Computed properties of Ga5SbSe4Te5 (Cm)

This crystal was built from Bi5SbSe4Te5 (Cm; itself made from Bi2Te3 by substitution) by replacing Bi by Ga.

Structure relaxed by LDA in the program VASP. Relaxed separately: the machine-learned potential MACE-MPA-0.

Computing times, on virtual CPUs of a shared server
Method | k-points | One run
LDA (VASP) | 6×6×3 | 3.1 min on 6 CPUs
MACE-MPA-0 | n/a | under 1 s on 1 CPU
One run is the wall time to compute the 15-atom cell from scratch, at fixed geometry with those k-points, plus any analysis of its bands, orbitals and charges, which differs between methods.

An atom moved by 1.0 Å as the cell relaxed, so its bonds may not be those that it was built with. A machine-learned potential finds that this structure, once disturbed, distorts and gains at least 20 meV per atom.

Formation energy (eV/atom): LDA gives −0.255, MACE-MPA-0 gives −0.341
Volume per atom (Å³): LDA gives 26.07, MACE-MPA-0 gives 30.15
Bulk modulus (GPa): MACE-MPA-0 gives 18

It has no band gap in LDA.

At 0 K, MACE-MPA-0 finds no imaginary vibration in a supercell of 60 atoms.

Monoclinic, Cm (No. 8), with a = 19.956 Å, b = 3.821 Å, c = 10.940 Å, β = 110.4°
Se 2a (0.5359, 0, 0.3861), 2a (0.1823, 0, 0.3265), 2a (0.7878, 0, 0.6082), 2a (0.3386, 0, 0.9230)
Sb 2a (0.0665, 0, 0.8276)
Te 2a (0.0020, 0, 0.0600), 2a (0.1504, 0, 0.6681), 2a (0.6869, 0, 0.0088), 2a (0.8503, 0, 0.3279), 2a (0.4703, 0, 0.6483)
Ga 2a (0.3584, 0, 0.7173), 2a (0.2577, 0, 0.1924), 2a (0.9656, 0, 0.2691), 2a (0.7496, 0, 0.8156), 2a (0.5977, 0, 0.2211)

Sb has 6 Te at 2.81 to 3.22 Å.